Relaxed structures: VTaNbC3

The V and Ta atoms of VTaNbC3 were arranged in different patterns on the sites that they share. All patterns used one cell of 12 atoms with 4 of these sites, and the atoms and the lattice relaxed.

VTaNbC3 (P-3m1), P-3m1 order with 33% unlike pairs, relaxed in r2SCAN (VASP):
{"group": "P-3m1", "cell": {"a": 3.105, "c": 15.072}, "sites": [["C", "2c", 0, 0, 0.2409], ["C", "2d", "1/3", "2/3", 0.4115], ["C", "2d", "1/3", "2/3", 0.914], ["Nb", "1a", 0, 0, 0], ["Nb", "1b", 0, 0, 0.5], ["Ta", "2d", "1/3", "2/3", 0.6743], ["V", "2d", "1/3", "2/3", 0.1634]]}

VTaNbC3 (P-3m1), P-3m1 order with 33% unlike pairs, relaxed in PBEsol (GPAW):
{"group": "P-3m1", "cell": {"a": 3.086, "c": 14.961}, "sites": [["C", "2c", 0, 0, 0.2403], ["C", "2d", "1/3", "2/3", 0.412], ["C", "2d", "1/3", "2/3", 0.9141], ["Nb", "1a", 0, 0, 0], ["Nb", "1b", 0, 0, 0.5], ["Ta", "2d", "1/3", "2/3", 0.6743], ["V", "2d", "1/3", "2/3", 0.1633]]}

VTaNbC3 (P-3m1), P-3m1 order with 0% unlike pairs, relaxed in r2SCAN (VASP):
{"group": "P-3m1", "cell": {"a": 3.103, "c": 15.078}, "sites": [["C", "1a", 0, 0, 0], ["C", "1b", 0, 0, 0.5], ["C", "2d", "1/3", "2/3", 0.1727], ["C", "2d", "1/3", "2/3", 0.653], ["Nb", "2c", 0, 0, 0.2604], ["Ta", "2d", "1/3", "2/3", 0.9131], ["V", "2d", "1/3", "2/3", 0.4242]]}

VTaNbC3 (P-3m1), P-3m1 order with 0% unlike pairs, relaxed in PBEsol (GPAW):
{"group": "P-3m1", "cell": {"a": 3.085, "c": 14.966}, "sites": [["C", "1a", 0, 0, 0], ["C", "1b", 0, 0, 0.5], ["C", "2d", "1/3", "2/3", 0.1735], ["C", "2d", "1/3", "2/3", 0.6528], ["Nb", "2c", 0, 0, 0.2607], ["Ta", "2d", "1/3", "2/3", 0.9129], ["V", "2d", "1/3", "2/3", 0.4242]]}
